Crystal record: GaB5N3As3 (P-6m2)

This crystal was built from AlB5N3P3 (P-6m2; itself made from BN by substitution) by replacing Al by Ga, then replacing P by As.

We optimised the atoms and lattice with plane-wave rev-vdW-DF2 in Quantum ESPRESSO, keeping the symmetry. We then ran the hybrid HSE06@PBE (GPAW) on the result.

Computing times, on virtual CPUs of a shared server
Method | k-points | One run
rev-vdW-DF2 (Quantum ESPRESSO) | 12×12×2 | 3.9 min on 8 CPUs
HSE06@PBE (GPAW) | 7×7×1 | not given
One run is the wall time to compute the 12-atom cell from scratch, at fixed geometry with those k-points, plus any analysis of its bands, orbitals and charges, which differs between methods.

A machine-learned potential finds that this structure, once disturbed, distorts and gains at least 476 meV per atom.

data_GaB5N3As3
_symmetry_space_group_name_H-M 'P-6m2'
_symmetry_Int_Tables_number 187
_cell_length_a 3.125
_cell_length_b 3.125
_cell_length_c 19.827
_cell_angle_alpha 90
_cell_angle_beta 90
_cell_angle_gamma 120
loop_
_atom_site_label
_atom_site_fract_x
_atom_site_fract_y
_atom_site_fract_z
B1 0.6667 0.3333 0
B2 0 0 0.168
B3 0.6667 0.3333 0.3353
N1 0.3333 0.6667 0.1663
N2 0.3333 0.6667 0.5
Ga1 0 0 0.5
As1 0 0 0
As2 0 0 0.3135

Ga has 3 N at 1.80 Å.

In rev-vdW-DF2 it is unstable against its elements.

Property | rev-vdW-DF2 | HSE06@PBE
Band gap (eV) | 0.41 | 0.71
Formation energy (eV/atom) | 0.499 | n/a
Volume per atom (Å³) | 13.97 | n/a

In rev-vdW-DF2 the gap is nearly direct; the valence edge is mainly As p; the conduction edge is mainly B p. In VASP, rev-vdW-DF2 gives a band gap of 0.26 eV and a formation energy of 0.551 eV/atom. The tight-binding model GFN1-xTB disagrees on the band gap, giving 0.00 eV.